Relaxed structures: SnGe3Pb6

Biaxial strain was applied to SnGe3Pb6 in the (001) plane. Positive strain is tensile. Indices refer to the conventional cell of the ordered crystal (I-4m2). The atoms and the rest of the lattice relaxed, so that the only stress is the imposed one.

SnGe3Pb6 (I-4m2), -3% biaxial strain in the (001) plane, relaxed in r2SCAN (VASP):
{"group": "I-4m2", "cell": {"a": 4.458, "c": 34.591}, "sites": [["Ge", "2d", 0, 0.5, 0.75], ["Ge", "4f", 0, 0.5, 0.1567], ["Pb", "4e", 0, 0, 0.1109], ["Pb", "4e", 0, 0, 0.2962], ["Pb", "4f", 0, 0.5, 0.5528], ["Sn", "2b", 0, 0, 0.5]]}

SnGe3Pb6 (I-4m2), -3% biaxial strain in the (001) plane, relaxed in PBEsol (VASP):
{"group": "I-4m2", "cell": {"a": 4.435, "c": 34.555}, "sites": [["Ge", "2d", 0, 0.5, 0.75], ["Ge", "4f", 0, 0.5, 0.1569], ["Pb", "4e", 0, 0, 0.1111], ["Pb", "4e", 0, 0, 0.2961], ["Pb", "4f", 0, 0.5, 0.5529], ["Sn", "2b", 0, 0, 0.5]]}

SnGe3Pb6 (I-4m2), -1.5% biaxial strain in the (001) plane, relaxed in r2SCAN (VASP):
{"group": "I-4m2", "cell": {"a": 4.527, "c": 33.952}, "sites": [["Ge", "2d", 0, 0.5, 0.75], ["Ge", "4f", 0, 0.5, 0.1565], ["Pb", "4e", 0, 0, 0.1107], ["Pb", "4e", 0, 0, 0.2963], ["Pb", "4f", 0, 0.5, 0.5529], ["Sn", "2b", 0, 0, 0.5]]}

SnGe3Pb6 (I-4m2), -1.5% biaxial strain in the (001) plane, relaxed in PBEsol (VASP):
{"group": "I-4m2", "cell": {"a": 4.504, "c": 33.857}, "sites": [["Ge", "2d", 0, 0.5, 0.75], ["Ge", "4f", 0, 0.5, 0.1566], ["Pb", "4e", 0, 0, 0.1107], ["Pb", "4e", 0, 0, 0.2963], ["Pb", "4f", 0, 0.5, 0.5529], ["Sn", "2b", 0, 0, 0.5]]}

SnGe3Pb6 (I-4m2), +1.5% biaxial strain in the (001) plane, relaxed in r2SCAN (VASP):
{"group": "I-4m2", "cell": {"a": 4.665, "c": 32.78}, "sites": [["Ge", "2d", 0, 0.5, 0.75], ["Ge", "4f", 0, 0.5, 0.1565], ["Pb", "4e", 0, 0, 0.1105], ["Pb", "4e", 0, 0, 0.2963], ["Pb", "4f", 0, 0.5, 0.5531], ["Sn", "2b", 0, 0, 0.5]]}

SnGe3Pb6 (I-4m2), +1.5% biaxial strain in the (001) plane, relaxed in PBEsol (VASP):
{"group": "I-4m2", "cell": {"a": 4.641, "c": 32.6}, "sites": [["Ge", "2d", 0, 0.5, 0.75], ["Ge", "4f", 0, 0.5, 0.1566], ["Pb", "4e", 0, 0, 0.1106], ["Pb", "4e", 0, 0, 0.2963], ["Pb", "4f", 0, 0.5, 0.5531], ["Sn", "2b", 0, 0, 0.5]]}

SnGe3Pb6 (I-4m2), +3% biaxial strain in the (001) plane, relaxed in r2SCAN (VASP):
{"group": "I-4m2", "cell": {"a": 4.734, "c": 32.149}, "sites": [["Ge", "2d", 0, 0.5, 0.75], ["Ge", "4f", 0, 0.5, 0.1564], ["Pb", "4e", 0, 0, 0.1104], ["Pb", "4e", 0, 0, 0.2964], ["Pb", "4f", 0, 0.5, 0.5531], ["Sn", "2b", 0, 0, 0.5]]}

SnGe3Pb6 (I-4m2), +3% biaxial strain in the (001) plane, relaxed in PBEsol (VASP):
{"group": "I-4m2", "cell": {"a": 4.709, "c": 31.92}, "sites": [["Ge", "2d", 0, 0.5, 0.75], ["Ge", "4f", 0, 0.5, 0.1565], ["Pb", "4e", 0, 0, 0.1106], ["Pb", "4e", 0, 0, 0.2963], ["Pb", "4f", 0, 0.5, 0.5532], ["Sn", "2b", 0, 0, 0.5]]}

SnGe3Pb6 (I-4m2), +3% biaxial strain in the (001) plane, other dimensions held, relaxed in r2SCAN (VASP):
{"group": "I-4m2", "cell": {"a": 4.734, "c": 33.374}, "sites": [["Ge", "2d", 0, 0.5, 0.75], ["Ge", "4f", 0, 0.5, 0.1565], ["Pb", "4e", 0, 0, 0.1106], ["Pb", "4e", 0, 0, 0.2963], ["Pb", "4f", 0, 0.5, 0.5529], ["Sn", "2b", 0, 0, 0.5]]}

SnGe3Pb6 (I-4m2), +3% biaxial strain in the (001) plane, other dimensions held, relaxed in PBEsol (VASP):
{"group": "I-4m2", "cell": {"a": 4.709, "c": 33.233}, "sites": [["Ge", "2d", 0, 0.5, 0.75], ["Ge", "4f", 0, 0.5, 0.1565], ["Pb", "4e", 0, 0, 0.1107], ["Pb", "4e", 0, 0, 0.2963], ["Pb", "4f", 0, 0.5, 0.553], ["Sn", "2b", 0, 0, 0.5]]}
